Relaxed structures: GeSb4Te7

In GeSb4Te7, one Sb atom in 16 (site 2 of 2) was replaced by Al, Pd or W. All runs used one cell of 48 atoms, in which the atoms and the lattice relaxed.

Al substituting for Sb (site 2 of 2) in GeSb4Te7 (P-3m1), 1 in 16, relaxed in r2SCAN+rVV10:
{"group": "P3m1", "cell": {"a": 8.505, "c": 24.096}, "sites": [["Al", "1a", 0, 0, 0.4244], ["Ge", "1b", "1/3", "2/3", 0.9978], ["Ge", "3d", 0.3321, 0.1661, 0.0011], ["Sb", "1a", 0, 0, 0.1515], ["Sb", "1c", "2/3", "1/3", 0.5842], ["Sb", "1c", "2/3", "1/3", 0.846], ["Sb", "3d", 0.0001, 0.5, 0.1543], ["Sb", "3d", 0.0001, 0.5, 0.4163], ["Sb", "3d", 0.1652, 0.3305, 0.5792], ["Sb", "3d", 0.1667, 0.3335, 0.8472], ["Te", "1a", 0, 0, 0.6523], ["Te", "1a", 0, 0, 0.9302], ["Te", "1b", "1/3", "2/3", 0.2252], ["Te", "1b", "1/3", "2/3", 0.4993], ["Te", "1b", "1/3", "2/3", 0.7763], ["Te", "1c", "2/3", "1/3", 0.0699], ["Te", "1c", "2/3", "1/3", 0.3455], ["Te", "3d", 0.0002, 0.5001, 0.9302], ["Te", "3d", 0.1535, 0.3071, 0.3537], ["Te", "3d", 0.1668, 0.3335, 0.0695], ["Te", "3d", 0.317, 0.1585, 0.4961], ["Te", "3d", 0.3323, 0.1661, 0.2237], ["Te", "3d", 0.3336, 0.1668, 0.7761], ["Te", "3d", 0.5002, 0.0004, 0.6515]]}

Al substituting for Sb (site 2 of 2) in GeSb4Te7 (P-3m1), 1 in 16, relaxed in rVV10:
{"group": "P3m1", "cell": {"a": 8.716, "c": 23.947}, "sites": [["Al", "1a", 0, 0, 0.4216], ["Ge", "1b", "1/3", "2/3", 0.9982], ["Ge", "3d", 0.3334, 0.1667, 0.0012], ["Sb", "1a", 0, 0, 0.1559], ["Sb", "1c", "2/3", "1/3", 0.585], ["Sb", "1c", "2/3", "1/3", 0.8418], ["Sb", "3d", 0.0002, 0.5001, 0.4145], ["Sb", "3d", 0.0012, 0.5006, 0.1589], ["Sb", "3d", 0.1654, 0.3308, 0.5815], ["Sb", "3d", 0.1665, 0.333, 0.843], ["Te", "1a", 0, 0, 0.6557], ["Te", "1a", 0, 0, 0.928], ["Te", "1b", "1/3", "2/3", 0.2315], ["Te", "1b", "1/3", "2/3", 0.4993], ["Te", "1b", "1/3", "2/3", 0.7706], ["Te", "1c", "2/3", "1/3", 0.0721], ["Te", "1c", "2/3", "1/3", 0.3425], ["Te", "3d", 0.0001, 0.5001, 0.9279], ["Te", "3d", 0.1538, 0.3077, 0.3503], ["Te", "3d", 0.1668, 0.3336, 0.0716], ["Te", "3d", 0.3156, 0.1578, 0.4959], ["Te", "3d", 0.3322, 0.1661, 0.2293], ["Te", "3d", 0.3332, 0.1666, 0.7704], ["Te", "3d", 0.5007, 0.0015, 0.6547]]}

Pd substituting for Sb (site 2 of 2) in GeSb4Te7 (P-3m1), 1 in 16, spin-polarized, relaxed in r2SCAN+rVV10:
{"group": "P3m1", "cell": {"a": 8.481, "c": 23.871}, "sites": [["Ge", "1b", "1/3", "2/3", 0.0007], ["Ge", "3d", 0.3336, 0.1668, 0.0013], ["Pd", "1a", 0, 0, 0.4236], ["Sb", "1a", 0, 0, 0.1545], ["Sb", "1c", "2/3", "1/3", 0.5749], ["Sb", "1c", "2/3", "1/3", 0.8459], ["Sb", "3d", 0.0013, 0.5007, 0.1571], ["Sb", "3d", 0.0024, 0.5012, 0.415], ["Sb", "3d", 0.1653, 0.3307, 0.5795], ["Sb", "3d", 0.1667, 0.3334, 0.8459], ["Te", "1a", 0, 0, 0.6531], ["Te", "1a", 0, 0, 0.9304], ["Te", "1b", "1/3", "2/3", 0.23], ["Te", "1b", "1/3", "2/3", 0.4986], ["Te", "1b", "1/3", "2/3", 0.7736], ["Te", "1c", "2/3", "1/3", 0.0718], ["Te", "1c", "2/3", "1/3", 0.3439], ["Te", "3d", 0.0002, 0.5001, 0.9305], ["Te", "3d", 0.154, 0.308, 0.3526], ["Te", "3d", 0.1669, 0.3338, 0.0712], ["Te", "3d", 0.3126, 0.1563, 0.4947], ["Te", "3d", 0.3313, 0.1657, 0.2274], ["Te", "3d", 0.3337, 0.1669, 0.7743], ["Te", "3d", 0.5037, 0.0074, 0.6502]]}

Pd substituting for Sb (site 2 of 2) in GeSb4Te7 (P-3m1), 1 in 16, spin-polarized, relaxed in rVV10 (doubtful):
{"group": "P3m1", "cell": {"a": 8.71, "c": 23.787}, "sites": [["Ge", "1b", "1/3", "2/3", 0.0009], ["Ge", "3d", 0.3335, 0.1667, 0.0014], ["Pd", "1a", 0, 0, 0.4207], ["Sb", "1a", 0, 0, 0.1581], ["Sb", "1c", "2/3", "1/3", 0.5787], ["Sb", "1c", "2/3", "1/3", 0.8422], ["Sb", "3d", 0.0014, 0.5007, 0.4135], ["Sb", "3d", 0.0016, 0.5008, 0.1609], ["Sb", "3d", 0.1651, 0.3303, 0.5806], ["Sb", "3d", 0.1666, 0.3333, 0.8424], ["Te", "1a", 0, 0, 0.6557], ["Te", "1a", 0, 0, 0.9285], ["Te", "1b", "1/3", "2/3", 0.2354], ["Te", "1b", "1/3", "2/3", 0.4987], ["Te", "1b", "1/3", "2/3", 0.7694], ["Te", "1c", "2/3", "1/3", 0.0739], ["Te", "1c", "2/3", "1/3", 0.3414], ["Te", "3d", 0.0002, 0.5001, 0.9286], ["Te", "3d", 0.153, 0.3061, 0.3498], ["Te", "3d", 0.1671, 0.3342, 0.0733], ["Te", "3d", 0.3101, 0.155, 0.4936], ["Te", "3d", 0.3313, 0.1656, 0.232], ["Te", "3d", 0.334, 0.167, 0.7696], ["Te", "3d", 0.5028, 0.0056, 0.653]]}

W substituting for Sb (site 2 of 2) in GeSb4Te7 (P-3m1), 1 in 16, spin-polarized, relaxed in r2SCAN+rVV10:
{"group": "P3m1", "cell": {"a": 8.516, "c": 24.044}, "sites": [["Ge", "1b", "1/3", "2/3", 0.9989], ["Ge", "3d", 0.3333, 0.1666, 0.0015], ["Sb", "1a", 0, 0, 0.1524], ["Sb", "1c", "2/3", "1/3", 0.5872], ["Sb", "1c", "2/3", "1/3", 0.8463], ["Sb", "3d", 0.0005, 0.5002, 0.1547], ["Sb", "3d", 0.0008, 0.5004, 0.4155], ["Sb", "3d", 0.1646, 0.3293, 0.5779], ["Sb", "3d", 0.1664, 0.3329, 0.8479], ["Te", "1a", 0, 0, 0.6512], ["Te", "1a", 0, 0, 0.9309], ["Te", "1b", "1/3", "2/3", 0.225], ["Te", "1b", "1/3", "2/3", 0.4986], ["Te", "1b", "1/3", "2/3", 0.7771], ["Te", "1c", "2/3", "1/3", 0.0703], ["Te", "1c", "2/3", "1/3", 0.3452], ["Te", "3d", 0.0001, 0.5, 0.9307], ["Te", "3d", 0.1528, 0.3056, 0.3541], ["Te", "3d", 0.1669, 0.3338, 0.0702], ["Te", "3d", 0.3094, 0.1547, 0.4933], ["Te", "3d", 0.3316, 0.1658, 0.2245], ["Te", "3d", 0.3331, 0.1665, 0.7765], ["Te", "3d", 0.5004, 0.0007, 0.651], ["W", "1a", 0, 0, 0.4233]]}

W substituting for Sb (site 2 of 2) in GeSb4Te7 (P-3m1), 1 in 16, spin-polarized, relaxed in rVV10:
{"group": "P3m1", "cell": {"a": 8.735, "c": 23.863}, "sites": [["Ge", "1b", "1/3", "2/3", 0.9985], ["Ge", "3d", 0.3339, 0.167, 0.0016], ["Sb", "1a", 0, 0, 0.1565], ["Sb", "1c", "2/3", "1/3", 0.5887], ["Sb", "1c", "2/3", "1/3", 0.8415], ["Sb", "3d", 0.0002, 0.5001, 0.414], ["Sb", "3d", 0.0013, 0.5007, 0.1593], ["Sb", "3d", 0.1649, 0.3298, 0.5804], ["Sb", "3d", 0.1664, 0.3327, 0.8435], ["Te", "1a", 0, 0, 0.6551], ["Te", "1a", 0, 0, 0.9282], ["Te", "1b", "1/3", "2/3", 0.2309], ["Te", "1b", "1/3", "2/3", 0.4991], ["Te", "1b", "1/3", "2/3", 0.771], ["Te", "1c", "2/3", "1/3", 0.0723], ["Te", "1c", "2/3", "1/3", 0.3424], ["Te", "3d", 0.0004, 0.5002, 0.9281], ["Te", "3d", 0.1512, 0.3024, 0.3518], ["Te", "3d", 0.1669, 0.3338, 0.0723], ["Te", "3d", 0.306, 0.153, 0.4925], ["Te", "3d", 0.3311, 0.1655, 0.2301], ["Te", "3d", 0.333, 0.1665, 0.7704], ["Te", "3d", 0.501, 0.0021, 0.6543], ["W", "1a", 0, 0, 0.421]]}
